Monoclinic Ba4ZnCd3O4Se4 from first principles

Ba4ZnCd3O4Se4 was derived from BaHgOS (Pm; itself made from BaCdO2 by substitution) by replacing S by Se, then replacing Hg by Zn, then replacing 75% of the Zn by Cd in an ordered pattern.

Method
PBE: plane-wave DFT, gave the structure
HSE03: hybrid DFT, at the PBE geometry
MACE-MPA-0: machine-learned potential, relaxed for itself

Computing times, on virtual CPUs of a shared Intel Xeon (Granite Rapids) server
Method | k-points | One run
PBE | 4×7×2 | 2.8 min on 1 CPU
r2SCAN | 4×7×2 | 2.3 min on 2 CPUs
HSE03 | 2×4×1 | 6.6 min on 2 CPUs
MACE-MPA-0 | n/a | under 1 s on 1 CPU
One run is the wall time to compute the 16-atom cell from scratch, at fixed geometry with those k-points, plus any analysis of its bands, orbitals and charges, which differs between methods.

Structure
The crystal is monoclinic, Pm (No. 6), with a = 7.206 Å, b = 3.909 Å, c = 14.072 Å, β = 95.2°. Its sites are O 1b (0.684, 1/2, 0.0073), 1a (0.512, 0, 0.7789), 1b (0.037, 1/2, 0.2706), 1a (0.983, 0, 0.7329); Se 1a (0.733, 0, 0.4844), 1b (0.291, 1/2, 0.5473), 1a (0.243, 0, 0.0051), 1b (0.536, 1/2, 0.2346); Ba 1a (0.863, 0, 0.1506), 1b (0.216, 1/2, 0.7961), 1a (0.272, 0, 0.3467), 1b (0.695, 1/2, 0.6942); Zn 1b (0.432, 1/2, 0.0664); Cd 1b (0.826, 1/2, 0.3730), 1a (0.609, 0, 0.9259), 1a (0.067, 0, 0.5859).

Properties
Band gap (eV): PBE gives 0.62, HSE03 gives 1.29
Formation energy (eV/atom): PBE gives −1.555, MACE-MPA-0 gives −1.613
Volume per atom (Å³): PBE gives 24.67, MACE-MPA-0 gives 24.89
Harmonic-mean electron mass (m_e): PBE gives 0.284

In PBE the gap is direct.

Stability
At 0 K, MACE-MPA-0 finds it unstable, with imaginary vibration at the zone centre (down to 26i cm⁻¹).